Relaxed structures: Ti4Si3Ge

In Ti4Si3Ge, one Ti atom in 16 (site 2 of 2) was replaced by Sc, Zr or Ta. All runs used one cell of 32 atoms, in which the atoms and the lattice relaxed.

Ti4Si3Ge (Fmmm), relaxed in PBEsol:
{"group": "Fmmm", "cell": {"a": 7.236, "b": 7.555, "c": 8.48}, "sites": [["Ge", "4a", 0, 0, 0], ["Si", "4b", 0, 0, 0.5], ["Si", "8d", 0.25, 0, 0.25], ["Ti", "8c", 0, 0.25, 0.25], ["Ti", "8e", 0.25, 0.25, 0]]}

Sc substituting for Ti (site 2 of 2) in Ti4Si3Ge (Fmmm), 1 in 16, relaxed in r2SCAN:
{"group": "C2/m", "cell": {"a": 16.535, "b": 8.592, "c": 7.596, "beta": 117.35}, "sites": [["Ge", "4i", 0.1246, 0.5, 0.8758], ["Ge", "4i", 0.128, 0, 0.3746], ["Sc", "2c", 0, 0, 0.5], ["Si", "4e", 0.25, 0.25, 0], ["Si", "4f", 0.25, 0.25, 0.5], ["Si", "4i", 0.1237, 0.5, 0.3725], ["Si", "4i", 0.1297, 0, 0.884], ["Si", "8j", 0.0009, 0.2605, 0.249], ["Ti", "2a", 0, 0, 0], ["Ti", "2b", 0, 0.5, 0], ["Ti", "2d", 0, 0.5, 0.5], ["Ti", "4i", 0.2469, 0.5, 0.7457], ["Ti", "4i", 0.2485, 0.5, 0.2495], ["Ti", "8j", 0.1254, 0.2494, 0.1246], ["Ti", "8j", 0.1272, 0.2524, 0.6279]]}

Sc substituting for Ti (site 2 of 2) in Ti4Si3Ge (Fmmm), 1 in 16, relaxed in PBEsol:
{"group": "C2/m", "cell": {"a": 16.441, "b": 8.486, "c": 7.566, "beta": 117.4}, "sites": [["Ge", "4i", 0.1248, 0.5, 0.8759], ["Ge", "4i", 0.1276, 0, 0.3744], ["Sc", "2c", 0, 0, 0.5], ["Si", "4e", 0.25, 0.25, 0], ["Si", "4f", 0.25, 0.25, 0.5], ["Si", "4i", 0.1241, 0.5, 0.373], ["Si", "4i", 0.129, 0, 0.883], ["Si", "8j", 0.0007, 0.2577, 0.2485], ["Ti", "2a", 0, 0, 0], ["Ti", "2b", 0, 0.5, 0], ["Ti", "2d", 0, 0.5, 0.5], ["Ti", "4i", 0.2474, 0.5, 0.7465], ["Ti", "4i", 0.2488, 0.5, 0.2496], ["Ti", "8j", 0.1256, 0.2495, 0.125], ["Ti", "8j", 0.127, 0.2522, 0.6275]]}

Zr substituting for Ti (site 2 of 2) in Ti4Si3Ge (Fmmm), 1 in 16, relaxed in r2SCAN:
{"group": "C2/m", "cell": {"a": 16.509, "b": 8.637, "c": 7.598, "beta": 117.37}, "sites": [["Ge", "4i", 0.1249, 0.5, 0.374], ["Ge", "4i", 0.1288, 0, 0.8844], ["Si", "4e", 0.25, 0.25, 0], ["Si", "4f", 0.25, 0.25, 0.5], ["Si", "4i", 0.1243, 0.5, 0.8751], ["Si", "4i", 0.1296, 0, 0.374], ["Si", "8j", 0.0009, 0.2608, 0.7533], ["Ti", "2a", 0, 0, 0], ["Ti", "2b", 0, 0.5, 0], ["Ti", "2d", 0, 0.5, 0.5], ["Ti", "4i", 0.248, 0.5, 0.7483], ["Ti", "4i", 0.2497, 0.5, 0.2492], ["Ti", "8j", 0.1257, 0.251, 0.1265], ["Ti", "8j", 0.1267, 0.2531, 0.6262], ["Zr", "2c", 0, 0, 0.5]]}

Zr substituting for Ti (site 2 of 2) in Ti4Si3Ge (Fmmm), 1 in 16, relaxed in PBEsol:
{"group": "C2/m", "cell": {"a": 16.409, "b": 8.542, "c": 7.566, "beta": 117.43}, "sites": [["Ge", "4i", 0.125, 0.5, 0.3741], ["Ge", "4i", 0.1286, 0, 0.8842], ["Si", "4e", 0.25, 0.25, 0], ["Si", "4f", 0.25, 0.25, 0.5], ["Si", "4i", 0.1247, 0.5, 0.8756], ["Si", "4i", 0.129, 0, 0.3733], ["Si", "8j", 0.0007, 0.2584, 0.7534], ["Ti", "2a", 0, 0, 0], ["Ti", "2b", 0, 0.5, 0], ["Ti", "2d", 0, 0.5, 0.5], ["Ti", "4i", 0.2483, 0.5, 0.7484], ["Ti", "4i", 0.2498, 0, 0.7499], ["Ti", "8j", 0.1259, 0.2512, 0.1265], ["Ti", "8j", 0.1266, 0.2532, 0.6262], ["Zr", "2c", 0, 0, 0.5]]}

Ta substituting for Ti (site 2 of 2) in Ti4Si3Ge (Fmmm), 1 in 16, relaxed in r2SCAN:
{"group": "C2/m", "cell": {"a": 16.393, "b": 8.649, "c": 7.573, "beta": 117.47}, "sites": [["Ge", "4i", 0.1251, 0.5, 0.3751], ["Ge", "4i", 0.1263, 0, 0.8795], ["Si", "4e", 0.25, 0.25, 0], ["Si", "4f", 0.25, 0.25, 0.5], ["Si", "4i", 0.1253, 0.5, 0.8752], ["Si", "4i", 0.1254, 0, 0.3734], ["Si", "8j", 0.0002, 0.2518, 0.7507], ["Ta", "2c", 0, 0, 0.5], ["Ti", "2a", 0, 0, 0], ["Ti", "2b", 0, 0.5, 0], ["Ti", "2d", 0, 0.5, 0.5], ["Ti", "4i", 0.2492, 0, 0.7487], ["Ti", "4i", 0.2498, 0, 0.2506], ["Ti", "8j", 0.1248, 0.2508, 0.6248], ["Ti", "8j", 0.1252, 0.2511, 0.1255]]}

Ta substituting for Ti (site 2 of 2) in Ti4Si3Ge (Fmmm), 1 in 16, relaxed in PBEsol:
{"group": "C2/m", "cell": {"a": 16.299, "b": 8.55, "c": 7.55, "beta": 117.55}, "sites": [["Ge", "4i", 0.1251, 0.5, 0.3749], ["Ge", "4i", 0.1265, 0, 0.8799], ["Si", "4e", 0.25, 0.25, 0], ["Si", "4f", 0.25, 0.25, 0.5], ["Si", "4i", 0.1253, 0.5, 0.8754], ["Si", "4i", 0.1257, 0, 0.3733], ["Si", "8j", 0.0002, 0.2522, 0.7509], ["Ta", "2c", 0, 0, 0.5], ["Ti", "2a", 0, 0, 0], ["Ti", "2b", 0, 0.5, 0], ["Ti", "2d", 0, 0.5, 0.5], ["Ti", "4i", 0.2491, 0, 0.7487], ["Ti", "4i", 0.25, 0, 0.2508], ["Ti", "8j", 0.1248, 0.2509, 0.6248], ["Ti", "8j", 0.1253, 0.2511, 0.1255]]}
